Relaxed structures: In2GaBAs4

Biaxial strain was applied to In2GaBAs4 in the (100) plane. Positive strain is tensile. The atoms and the rest of the lattice relaxed, so that the only stress is the imposed one.

In2GaBAs4 (I-4), -2% biaxial strain in the (100) plane, relaxed in PBEsol (GPAW):
{"group": "C2", "cell": {"a": 8.042, "b": 10.831, "c": 5.575, "beta": 133.88}, "sites": [["As", "4c", 0.1975, 0.6141, 0.9767], ["As", "4c", 0.2196, 0.3859, 0.4181], ["B", "2a", 0, 0.4999, 0], ["Ga", "2b", 0, 0.7517, 0.5], ["In", "2a", 0, 0.0002, 0], ["In", "2b", 0, 0.2481, 0.5]]}

In2GaBAs4 (I-4), -1% biaxial strain in the (100) plane, relaxed in PBEsol (GPAW):
{"group": "C2", "cell": {"a": 8.044, "b": 10.942, "c": 5.632, "beta": 134.44}, "sites": [["As", "4c", 0.1978, 0.3859, 0.4183], ["As", "4c", 0.2199, 0.6141, 0.0216], ["B", "2a", 0, 0.5001, 0], ["Ga", "2b", 0, 0.2492, 0.5], ["In", "2a", 0, 0.9999, 0], ["In", "2b", 0, 0.7509, 0.5]]}

In2GaBAs4 (I-4), +1% biaxial strain in the (100) plane, relaxed in PBEsol (GPAW):
{"group": "C2", "cell": {"a": 8.047, "b": 11.163, "c": 5.635, "beta": 134.44}, "sites": [["As", "4c", 0.1981, 0.386, 0.9777], ["As", "4c", 0.2199, 0.614, 0.4183], ["B", "2a", 0, 0.5, 0], ["Ga", "2b", 0, 0.2493, 0.5], ["In", "2a", 0, 0.9999, 0], ["In", "2b", 0, 0.7508, 0.5]]}

In2GaBAs4 (I-4), +2% biaxial strain in the (100) plane, relaxed in PBEsol (GPAW):
{"group": "C2", "cell": {"a": 8.05, "b": 11.273, "c": 5.579, "beta": 133.87}, "sites": [["As", "4c", 0.198, 0.386, 0.9775], ["As", "4c", 0.2196, 0.6139, 0.4183], ["B", "2a", 0, 0.5001, 0], ["Ga", "2b", 0, 0.2486, 0.5], ["In", "2a", 0, 0.9998, 0], ["In", "2b", 0, 0.7516, 0.5]]}

In2GaBAs4 (I-4), +2% biaxial strain in the (100) plane, other dimensions held, relaxed in PBEsol (GPAW):
{"group": "C2", "cell": {"a": 8.126, "b": 11.273, "c": 5.689, "beta": 134.43}, "sites": [["As", "4c", 0.1982, 0.386, 0.9781], ["As", "4c", 0.2196, 0.6139, 0.4182], ["B", "2a", 0, 0.5, 0], ["Ga", "2b", 0, 0.2493, 0.5], ["In", "2a", 0, 0.9999, 0], ["In", "2b", 0, 0.7508, 0.5]]}
